Relaxed structures: SnGe2Si3N8

Biaxial strain was applied to SnGe2Si3N8 in the (001) plane. Positive strain is tensile. Indices refer to the conventional cell of the ordered crystal (Pm). The atoms and the rest of the lattice relaxed, so that the only stress is the imposed one.

SnGe2Si3N8 (Pm), +1.2% biaxial strain in the (001) plane, relaxed in PBEsol (VASP):
{"group": "Pm", "cell": {"a": 7.955, "b": 3.084, "c": 7.961, "beta": 119.76}, "sites": [["Ge", "1a", 0.8293, 0, 0.5805], ["Ge", "1b", 0.2295, 0.5, 0.8343], ["N", "1a", 0.035, 0, 0.3312], ["N", "1a", 0.3015, 0, 0.9844], ["N", "1a", 0.6564, 0, 0.6619], ["N", "1a", 0.6599, 0, 0.3198], ["N", "1b", 0.3092, 0.5, 0.6543], ["N", "1b", 0.3301, 0.5, 0.3015], ["N", "1b", 0.7237, 0.5, 0.0626], ["N", "1b", 0.9685, 0.5, 0.6687], ["Si", "1a", 0.4088, 0, 0.2398], ["Si", "1a", 0.78, 0, 0.187], ["Si", "1b", 0.1717, 0.5, 0.4024], ["Sn", "1b", 0.5965, 0.5, 0.7715]]}

SnGe2Si3N8 (Pm), +2.4% biaxial strain in the (001) plane, relaxed in PBEsol (VASP):
{"group": "Pm", "cell": {"a": 7.908, "b": 3.121, "c": 7.915, "beta": 118.57}, "sites": [["Ge", "1a", 0.5787, 0, 0.8271], ["Ge", "1b", 0.835, 0.5, 0.224], ["N", "1a", 0.318, 0, 0.6614], ["N", "1a", 0.3343, 0, 0.0382], ["N", "1a", 0.6568, 0, 0.6485], ["N", "1a", 0.9843, 0, 0.2991], ["N", "1b", 0.063, 0.5, 0.7334], ["N", "1b", 0.3018, 0.5, 0.3325], ["N", "1b", 0.6553, 0.5, 0.3073], ["N", "1b", 0.6708, 0.5, 0.964], ["Si", "1a", 0.1861, 0, 0.786], ["Si", "1a", 0.24, 0, 0.4104], ["Si", "1b", 0.4047, 0.5, 0.1737], ["Sn", "1b", 0.7713, 0.5, 0.5943]]}

SnGe2Si3N8 (Pm), +3.6% biaxial strain in the (001) plane, relaxed in PBEsol (VASP):
{"group": "Pm", "cell": {"a": 7.858, "b": 3.158, "c": 7.88, "beta": 117.4}, "sites": [["Ge", "1a", 0.5767, 0, 0.8248], ["Ge", "1b", 0.8352, 0.5, 0.2186], ["N", "1a", 0.3164, 0, 0.6622], ["N", "1a", 0.3363, 0, 0.041], ["N", "1a", 0.6558, 0, 0.6442], ["N", "1a", 0.9836, 0, 0.2959], ["N", "1b", 0.0633, 0.5, 0.7415], ["N", "1b", 0.3024, 0.5, 0.3352], ["N", "1b", 0.6561, 0.5, 0.3059], ["N", "1b", 0.6708, 0.5, 0.9599], ["Si", "1a", 0.1854, 0, 0.7911], ["Si", "1a", 0.2394, 0, 0.4115], ["Si", "1b", 0.4065, 0.5, 0.1755], ["Sn", "1b", 0.772, 0.5, 0.5926]]}

SnGe2Si3N8 (Pm), +3.6% biaxial strain in the (001) plane, other dimensions held, relaxed in PBEsol (VASP):
{"group": "Pm", "cell": {"a": 8.055, "b": 3.158, "c": 8.098, "beta": 119.18}, "sites": [["Ge", "1a", 0.8246, 0, 0.5792], ["Ge", "1b", 0.2227, 0.5, 0.8273], ["N", "1a", 0.037, 0, 0.3321], ["N", "1a", 0.2961, 0, 0.9784], ["N", "1a", 0.658, 0, 0.3202], ["N", "1a", 0.6708, 0, 0.6825], ["N", "1b", 0.31, 0.5, 0.6528], ["N", "1b", 0.3305, 0.5, 0.2987], ["N", "1b", 0.7261, 0.5, 0.0676], ["N", "1b", 0.9642, 0.5, 0.6588], ["Si", "1a", 0.4058, 0, 0.2323], ["Si", "1a", 0.7828, 0, 0.1904], ["Si", "1b", 0.1734, 0.5, 0.4026], ["Sn", "1b", 0.598, 0.5, 0.7772]]}
